Relaxed structures: HfZrSi2O8

In HfZrSi2O8, one Si atom in 6 (site 2 of 2) was replaced by Al or Fe. All runs used one cell of 36 atoms, in which the atoms and the lattice relaxed.

Al substituting for Si (site 2 of 2) in HfZrSi2O8 (I-4m2), 1 in 6, spin-polarized, relaxed in PBE (VASP):
{"group": "I-4m2", "cell": {"a": 6.657, "c": 18.219}, "sites": [["Al", "2d", 0, 0.5, 0.75], ["Hf", "2c", 0, 0.5, 0.25], ["Hf", "4f", 0, 0.5, 0.585], ["O", "8i", 0, 0.1841, 0.6071], ["O", "8i", 0, 0.1861, 0.9418], ["O", "8i", 0, 0.1861, 0.2734], ["O", "8i", 0, 0.3103, 0.8158], ["O", "8i", 0, 0.3156, 0.4771], ["O", "8i", 0, 0.3175, 0.1432], ["Si", "2a", 0, 0, 0], ["Si", "4e", 0, 0, 0.3325], ["Si", "4f", 0, 0.5, 0.0826], ["Zr", "2b", 0, 0, 0.5], ["Zr", "4e", 0, 0, 0.1638]]}

Fe substituting for Si (site 2 of 2) in HfZrSi2O8 (I-4m2), 1 in 6, spin-polarized, relaxed in PBE (VASP):
{"group": "I-4m2", "cell": {"a": 6.664, "c": 18.23}, "sites": [["Fe", "2a", 0, 0, 0], ["Hf", "2b", 0, 0, 0.5], ["Hf", "4e", 0, 0, 0.1688], ["O", "8i", 0, 0.1828, 0.3938], ["O", "8i", 0, 0.1832, 0.7269], ["O", "8i", 0, 0.188, 0.0681], ["O", "8i", 0, 0.3148, 0.1914], ["O", "8i", 0, 0.3154, 0.5231], ["O", "8i", 0, 0.3154, 0.8565], ["Si", "2c", 0, 0.5, 0.25], ["Si", "4e", 0, 0, 0.3336], ["Si", "4f", 0, 0.5, 0.5833], ["Zr", "2d", 0, 0.5, 0.75], ["Zr", "4f", 0, 0.5, 0.0856]]}
